Relaxed structures: IrSn2

In IrSn2, every Sn atom was replaced by Ga, Sb or Pb. Each began in the structure of IrSn2, and the atoms and the lattice relaxed within its symmetry.

IrSn2 (Fm-3m), relaxed in OFR2 (VASP):
{"group": "Fm-3m", "cell": {"a": 6.346}, "sites": [["Ir", "4a", 0, 0, 0], ["Sn", "8c", 0.25, 0.25, 0.25]]}

IrSn2 (Fm-3m), relaxed in LAK (VASP):
{"group": "Fm-3m", "cell": {"a": 6.419}, "sites": [["Ir", "4a", 0, 0, 0], ["Sn", "8c", 0.25, 0.25, 0.25]]}

IrGa2 (Fm-3m), relaxed in PBEsol (Quantum ESPRESSO):
{"group": "Fm-3m", "cell": {"a": 5.862}, "sites": [["Ga", "8c", 0.25, 0.25, 0.25], ["Ir", "4a", 0, 0, 0]]}

IrGa2 (Fm-3m), relaxed in OFR2 (VASP):
{"group": "Fm-3m", "cell": {"a": 5.856}, "sites": [["Ga", "8c", 0.25, 0.25, 0.25], ["Ir", "4a", 0, 0, 0]]}

IrSb2 (Fm-3m), relaxed in PBEsol (Quantum ESPRESSO):
{"group": "Fm-3m", "cell": {"a": 6.417}, "sites": [["Ir", "4a", 0, 0, 0], ["Sb", "8c", 0.25, 0.25, 0.25]]}

IrSb2 (Fm-3m), relaxed in OFR2 (VASP):
{"group": "Fm-3m", "cell": {"a": 6.424}, "sites": [["Ir", "4a", 0, 0, 0], ["Sb", "8c", 0.25, 0.25, 0.25]]}

IrPb2 (Fm-3m), relaxed in OFR2 (VASP):
{"group": "Fm-3m", "cell": {"a": 6.598}, "sites": [["Ir", "4a", 0, 0, 0], ["Pb", "8c", 0.25, 0.25, 0.25]]}

IrPb2 (Fm-3m), held on the lattice of IrSn2, relaxed in r2SCAN (our DFT code):
{"group": "Fm-3m", "cell": {"a": 6.366}, "sites": [["Ir", "4a", 0, 0, 0], ["Pb", "8c", 0.25, 0.25, 0.25]]}

IrPb2 (Fm-3m), held on the lattice of IrSn2, relaxed in PBEsol (Quantum ESPRESSO):
{"group": "Fm-3m", "cell": {"a": 6.34}, "sites": [["Ir", "4a", 0, 0, 0], ["Pb", "8c", 0.25, 0.25, 0.25]]}

IrPb2 (Fm-3m), held on the lattice of IrSn2, relaxed in OFR2 (VASP):
{"group": "Fm-3m", "cell": {"a": 6.346}, "sites": [["Ir", "4a", 0, 0, 0], ["Pb", "8c", 0.25, 0.25, 0.25]]}
